Relaxed structures: LiO

The amount of Mg in LiO was varied, by putting it in place of one Li atom in cells of 48, 32 and 16 atoms. In each cell the atoms and the lattice relaxed.

LiO (C2/m), relaxed in HSE06:
{"group": "C2/m", "cell": {"a": 5.657, "b": 3.469, "c": 3.883, "beta": 112.45}, "sites": [["Li", "4i", 0.2174, 0, 0.2508], ["O", "4i", 0.1112, 0, 0.6796]]}

Mg substituting for Li in LiO (C2/m), 4.17% Mg, spin-polarized, relaxed in HSE06:
48
Lattice="-2.7097 0 -7.3261 4.3068 -5.2205 -3.6109 -4.3068 -5.2205 3.6109" pbc="T T T"
Li -0.54 -5.22 -8.386
O 1.439 -5.22 -8.221
Li -1.823 -6.938 -6.417
Li 0.982 -5.22 -6.403
Li -1.823 -3.502 -6.417
O -3.779 -6.953 -6.168
O -3.779 -3.488 -6.168
O -0.975 -8.729 -6.148
O -0.941 -5.22 -6.113
O -0.975 -1.712 -6.148
O -3.07 -6.944 -4.865
O -3.07 -3.497 -4.865
O -0.282 -8.712 -4.839
O -0.237 -5.22 -4.805
O -0.282 -1.729 -4.839
Li -4.997 -7.012 -4.667
Li -4.997 -3.429 -4.667
Li 0.596 -6.968 -4.567
Li -2.187 -5.22 -4.6
Li 3.13 -5.22 -4.641
Li 0.596 -3.473 -4.567
Li -2.222 -8.665 -4.461
Li -2.222 -1.776 -4.461
Li 2.322 -6.95 -2.777
Mg -6.344 -5.22 -2.789
O 3.041 -5.22 -2.786
Li 2.322 -3.491 -2.777
Li -0.496 -8.682 -2.662
Li -3.313 -6.932 -2.745
Li -0.461 -5.22 -2.729
Li -3.313 -3.509 -2.745
Li -0.496 -1.759 -2.662
O -2.474 -8.647 -2.494
O 0.376 -6.974 -2.464
O -2.445 -5.22 -2.478
O 0.376 -3.467 -2.464
O -2.474 -1.794 -2.494
O -1.769 -8.591 -1.203
O 1.12 -6.948 -1.18
O -1.753 -5.22 -1.169
O 1.12 -3.493 -1.18
O -1.769 -1.85 -1.203
Li -0.837 -6.917 -0.918
Li -3.697 -5.22 -0.927
Li -0.837 -3.524 -0.918
Li -1.953 -5.22 0.93
O -3.966 -5.22 1.267
O -3.145 -5.22 2.5

Mg substituting for Li in LiO (C2/m), 4.17% Mg, spin-polarized, relaxed in PBEsol:
48
Lattice="-2.668 0 -7.2972 4.3007 -5.2563 -3.6189 -4.3007 -5.2563 3.6189" pbc="T T T"
Li -0.489 -5.256 -8.354
O 1.483 -5.256 -8.184
Li -1.786 -6.987 -6.392
Li 1.005 -5.256 -6.385
Li -1.786 -3.525 -6.392
O -0.96 -8.786 -6.138
O -3.75 -7.002 -6.147
O -0.924 -5.256 -6.107
O -3.75 -3.511 -6.147
O -0.96 -1.726 -6.138
O -0.246 -8.765 -4.814
O -3.025 -6.991 -4.828
O -0.205 -5.256 -4.783
O -3.025 -3.521 -4.828
O -0.246 -1.748 -4.814
Li 3.124 -5.256 -4.668
Li -4.963 -7.056 -4.63
Li 0.61 -7.013 -4.55
Li -2.16 -5.256 -4.574
Li -4.963 -3.456 -4.63
Li 0.61 -3.5 -4.55
Li -2.196 -8.729 -4.447
Li -2.196 -1.784 -4.447
Li 2.325 -7 -2.776
Mg -6.322 -5.256 -2.752
O 3.003 -5.256 -2.815
Li 2.325 -3.513 -2.776
Li -0.478 -8.744 -2.669
Li -3.285 -6.98 -2.727
Li -0.439 -5.256 -2.716
Li -3.285 -3.532 -2.727
Li -0.478 -1.769 -2.669
O -2.461 -8.712 -2.483
O 0.373 -7.023 -2.47
O -2.435 -5.256 -2.475
O 0.373 -3.49 -2.47
O -2.461 -1.8 -2.483
O -1.74 -8.647 -1.181
O 1.132 -6.992 -1.172
O -1.727 -5.256 -1.151
O 1.132 -3.521 -1.172
O -1.74 -1.865 -1.181
Li -0.826 -6.963 -0.91
Li -3.683 -5.256 -0.907
Li -0.826 -3.55 -0.91
Li -1.947 -5.256 0.931
O -3.963 -5.256 1.258
O -3.133 -5.256 2.511

Mg substituting for Li in LiO (C2/m), 4.17% Mg, spin-polarized, relaxed in r2SCAN:
48
Lattice="-2.6875 0 -7.3142 4.2892 -5.2346 -3.6116 -4.2892 -5.2346 3.6116" pbc="T T T"
Li -0.52 -5.235 -8.362
O 1.453 -5.235 -8.198
Li -1.81 -6.958 -6.406
Li 0.987 -5.235 -6.389
Li -1.81 -3.511 -6.406
O -0.973 -8.751 -6.152
O -3.762 -6.973 -6.168
O -3.762 -3.497 -6.168
O -0.973 -1.718 -6.152
O -0.936 -5.235 -6.123
O -0.264 -8.731 -4.817
O -3.043 -6.961 -4.838
O -0.222 -5.235 -4.787
O -3.043 -3.508 -4.838
O -0.264 -1.738 -4.817
Li -4.97 -7.028 -4.652
Li 3.126 -5.235 -4.655
Li -4.97 -3.442 -4.652
Li 0.604 -6.985 -4.558
Li -2.167 -5.235 -4.586
Li 0.604 -3.484 -4.558
Li -2.202 -8.689 -4.457
Li -2.202 -1.781 -4.457
Li 2.309 -6.97 -2.774
Mg -6.321 -5.235 -2.773
O 3.008 -5.235 -2.799
Li 2.309 -3.499 -2.774
Li -0.494 -8.705 -2.672
Li -3.295 -6.954 -2.74
Li -0.455 -5.235 -2.723
Li -3.295 -3.515 -2.74
Li -0.494 -1.764 -2.672
O -2.461 -8.677 -2.498
O 0.37 -6.993 -2.477
O -2.437 -5.235 -2.489
O 0.37 -3.476 -2.477
O -2.461 -1.793 -2.498
O -1.746 -8.611 -1.183
O 1.122 -6.964 -1.166
O -1.734 -5.235 -1.154
O 1.122 -3.505 -1.166
O -1.746 -1.858 -1.183
Li -0.825 -6.935 -0.915
Li -3.675 -5.235 -0.918
Li -0.825 -3.534 -0.915
Li -1.95 -5.235 0.926
O -3.953 -5.235 1.239
O -3.134 -5.235 2.509

Mg substituting for Li in LiO (C2/m), 6.25% Mg, spin-polarized, relaxed in HSE06:
32
Lattice="5.6516 -3.4852 0.0647 -5.6516 -3.4852 -0.0647 -2.7217 0 -7.412" pbc="T T T"
Li -4.685 -5.23 -6.554
Li -4.685 -1.74 -6.554
Mg -7.711 -3.485 -6.515
O 1.652 -3.485 -6.505
Li -1.837 -3.485 -6.425
O -1.001 -5.265 -6.202
O -3.792 -3.485 -6.23
O -1.001 -1.705 -6.202
O -0.27 -5.225 -4.912
O -3.111 -3.485 -4.91
O -0.27 -1.746 -4.912
Li 0.801 -3.485 -4.769
Li -5.047 -3.485 -4.729
O 2.766 -3.485 -4.599
Li -2.215 -5.193 -4.508
Li -2.215 -1.778 -4.508
Li -3.359 -3.485 -2.762
Li 2.353 -3.485 -2.775
Li -0.467 -5.193 -2.73
Li -0.467 -1.777 -2.73
O -2.453 -5.173 -2.529
O 0.428 -3.485 -2.474
O -2.453 -1.798 -2.529
O -5.304 -3.485 -2.439
O -1.744 -5.148 -1.237
O -4.541 -3.485 -1.164
O 1.124 -3.485 -1.16
O -1.744 -1.823 -1.237
Li 4.543 -3.485 -0.971
Li 1.99 -5.202 -0.944
Li -0.821 -3.485 -0.933
Li 1.99 -1.769 -0.944

Mg substituting for Li in LiO (C2/m), 6.25% Mg, spin-polarized, relaxed in PBEsol:
32
Lattice="5.6273 -3.5086 0.0446 -5.6273 -3.5086 -0.0446 -2.684 0 -7.3788" pbc="T T T"
Li -4.641 -5.261 -6.515
Mg -7.679 -3.509 -6.467
O 1.633 -3.509 -6.519
Li -4.641 -1.756 -6.515
Li -1.792 -3.509 -6.39
O -0.988 -5.302 -6.188
O -3.763 -3.509 -6.204
O -0.988 -1.715 -6.188
O -0.237 -5.252 -4.884
O -3.068 -3.509 -4.869
O -0.237 -1.765 -4.884
Li 0.832 -3.509 -4.751
Li -5.019 -3.509 -4.686
O 2.788 -3.509 -4.571
Li -2.192 -5.234 -4.49
Li -2.192 -1.783 -4.49
Li -3.336 -3.509 -2.752
Li 2.358 -3.509 -2.767
Li -0.45 -5.226 -2.735
Li -0.45 -1.791 -2.735
O -2.442 -5.209 -2.515
O 0.428 -3.509 -2.477
O -2.442 -1.808 -2.515
O -5.289 -3.509 -2.435
O -1.717 -5.177 -1.213
O -1.717 -1.841 -1.213
O -4.511 -3.509 -1.145
O 1.14 -3.509 -1.149
Li 4.512 -3.509 -1.009
Li 1.981 -5.24 -0.936
Li -0.802 -3.509 -0.916
Li 1.981 -1.777 -0.936

Mg substituting for Li in LiO (C2/m), 6.25% Mg, spin-polarized, relaxed in r2SCAN:
32
Lattice="5.6228 -3.4955 0.0605 -5.6228 -3.4955 -0.0605 -2.7026 0 -7.3933" pbc="T T T"
Li -4.664 -5.243 -6.537
Mg -7.682 -3.495 -6.494
O 1.626 -3.495 -6.507
Li -4.664 -1.748 -6.537
Li -1.817 -3.495 -6.407
O -1.001 -5.283 -6.201
O -3.774 -3.495 -6.225
O -1.001 -1.708 -6.201
O -0.257 -5.234 -4.884
O -3.083 -3.495 -4.879
O -0.257 -1.757 -4.884
Li -5.019 -3.495 -4.7
Li 0.811 -3.495 -4.745
O 2.769 -3.495 -4.575
Li -2.197 -5.21 -4.5
Li -2.197 -1.781 -4.5
Li -3.341 -3.495 -2.762
Li 2.35 -3.495 -2.76
Li -0.468 -5.206 -2.735
Li -0.468 -1.785 -2.735
O -2.442 -5.188 -2.529
O -5.288 -3.495 -2.463
O 0.424 -3.495 -2.487
O -2.442 -1.802 -2.529
O -1.724 -5.158 -1.212
O -4.522 -3.495 -1.158
O -1.724 -1.833 -1.212
O 1.131 -3.495 -1.146
Li 4.522 -3.495 -0.986
Li 1.98 -5.222 -0.939
Li -0.804 -3.495 -0.922
Li 1.98 -1.769 -0.939

Mg substituting for Li in LiO (C2/m), 12.5% Mg, spin-polarized, relaxed in HSE06:
16
Lattice="-1.4303 3.4931 3.7546 -1.4303 -3.4931 3.7546 5.6619 0 0.1228" pbc="T T T"
Mg 0.688 0 1.003
O 4.417 0 0.954
O 2.47 -1.665 2.54
O 2.47 1.665 2.54
Li 3.542 0 2.653
O -0.19 0 2.809
Li 0.58 -1.744 2.958
Li 0.58 1.744 2.958
Li -0.587 0 4.713
Li 2.322 -1.725 4.794
Li 2.322 1.725 4.794
O 0.301 -1.787 5.013
O 0.301 1.787 5.013
O 3.19 0 5.29
O -1.715 0 6.445
Li 1.718 0 6.579

Mg substituting for Li in LiO (C2/m), 12.5% Mg, spin-polarized, relaxed in PBEsol:
16
Lattice="-1.4368 3.5127 3.7492 -1.4368 -3.5127 3.7492 5.6362 0 0.1031" pbc="T T T"
O 4.36 0 0.911
Mg 0.663 0 1.011
O 2.467 -1.673 2.542
O 2.467 1.673 2.542
Li 3.542 0 2.65
O -0.175 0 2.831
Li 0.56 -1.754 2.954
Li 0.56 1.754 2.954
Li 2.294 -1.734 4.749
Li -0.594 0 4.706
Li 2.294 1.734 4.749
O 0.273 -1.793 5.002
O 0.273 1.793 5.002
O 3.15 0 5.237
O -1.729 0 6.436
Li 1.694 0 6.535

Mg substituting for Li in LiO (C2/m), 12.5% Mg, spin-polarized, relaxed in r2SCAN:
16
Lattice="-1.4272 3.5016 3.7441 -1.4272 -3.5016 3.7441 5.634 0 0.1167" pbc="T T T"
O 4.376 0 0.936
Mg 0.675 0 1.01
O 2.468 -1.671 2.556
O 2.468 1.671 2.556
Li 3.538 0 2.668
O -0.174 0 2.821
Li 0.57 -1.751 2.947
Li 0.57 1.751 2.947
Li -0.579 0 4.705
Li 2.291 -1.731 4.753
Li 2.291 1.731 4.753
O 0.289 -1.79 4.995
O 0.289 1.79 4.995
O 3.162 0 5.225
O -1.723 0 6.425
Li 1.727 0 6.546
